V2Mn3Al (P4/mmm)

The starting structure is a calculated one from the Alexandria database (agm003439648).

We optimised the atoms and lattice with plane-wave r2SCAN in our DFT code, keeping the symmetry. For comparison we relaxed it with PBEsol (our DFT code) and the machine-learned potential MACE-MPA-0.

Computing times, on virtual CPUs of a shared Intel Xeon server
Method | k-points | One run
r2SCAN (our DFT code) | 12×12×4 | 83 s on 2 CPUs
r2SCAN (VASP) | 12×12×4 | not given
PBEsol (our DFT code) | 12×12×4 | 84 s on 1 CPU
r2SCAN+rVV10 (our DFT code) | 12×12×4 | 72 s on 2 CPUs
MACE-MPA-0 | n/a | under 1 s on 1 CPU
PBEsol+DMFT (w2dynamics) | 12×12×4 | not given
One run is the wall time to compute the 6-atom cell from scratch, at fixed geometry with those k-points, plus any analysis of its bands, orbitals and charges, which differs between methods. DMFT's k-points and times are for primitive cells, which can have fewer atoms, and one run covers its bands and all the iterations of its loop.

r2SCAN tends to overstate a metal's moments. The formation energy's elemental references include antiferromagnetic fcc Mn. The density of states is a broadened average over interpolated bands, and can be 20% or more from the value at the Fermi level itself. Bulk V2Mn3Al was computed with parallel spins. At its relaxed geometry under PBEsol, the lower of two antiparallel starts ends within 15 meV per magnetic atom, so the true order is left open. That test may not hold for r2SCAN, which finds much larger moments.

The crystal is tetragonal (P4/mmm). Its primitive cell in extended XYZ format, in Å:
6
Lattice="3.0415 0 0 0 3.0415 0 0 0 8.8818" pbc="T T T"
Al 0 0 4.441
V 0 0 1.517
V 0 0 7.364
Mn 1.521 1.521 0
Mn 1.521 1.521 2.911
Mn 1.521 1.521 5.971

Property | Method and value
Formation energy (eV/atom) | PBEsol gives −0.303, MACE-MPA-0 gives −0.322
Spin moment per atom (μB) | PBEsol gives 0.28
Volume per atom (Å³) | PBEsol gives 11.72, MACE-MPA-0 gives 12.25
Bulk modulus (GPa) | PBEsol gives 213, MACE-MPA-0 gives 204
Density of states at E_F (states/eV per atom) | PBEsol gives 0.83
Shear modulus (GPa) | PBEsol gives 103, MACE-MPA-0 gives 104

The hybrid HSE06 in our DFT code has no result, as its electronic state failed the program's own checks. Dynamical mean-field theory (PBEsol+DMFT in w2dynamics; U = 6 eV and J = 0.76 eV on Mn d; U = 4.9 eV and J = 0.64 eV on V d) describes the paramagnet at 600 K. Such results depend on U and J. The paramagnet is a metal whose quasiparticles are damped, so its mass enhancement is rough. It has a mass enhancement of 2.1 and unscreened d moments of up to 1.1 μB.

At 0 K, PBEsol finds no imaginary vibration at the zone centre.